Relaxed structures: In2PAs

Films of In2PAs with (11-20) faces were cut to different thicknesses. Each has the bulk's composition, and bare surfaces. Indices refer to the conventional cell of the ordered crystal (R3m). On the cubic axes of the simpler crystal in which P and As aren't told apart, (11-20) is of the type {110}. The in-plane lattice was held at the bulk's, and all atoms relaxed.

The (11-20) surface of In2PAs (R3m), 8.4 Å film, relaxed in r2SCAN (VASP):
16
Lattice="7.3592 0.0001 0 -2.4503 6.9349 0 0 0 19.3339" pbc="T T F"
As 1.244 4.311 6.129
P 6.135 0.876 6.326
In 1.467 6.783 6.944
In -1.016 3.306 6.994
In 2.378 3.574 8.416
In 7.202 0.059 8.5
As 2.335 0.947 8.694
P 4.795 4.416 8.661
As 1.11 4.414 10.64
P 6.02 0.949 10.673
In 5.976 3.527 10.834
In 3.603 0.106 10.918
In -2.241 6.774 12.34
In 2.692 3.315 12.39
P 4.91 4.344 13.008
As 2.469 0.843 13.205
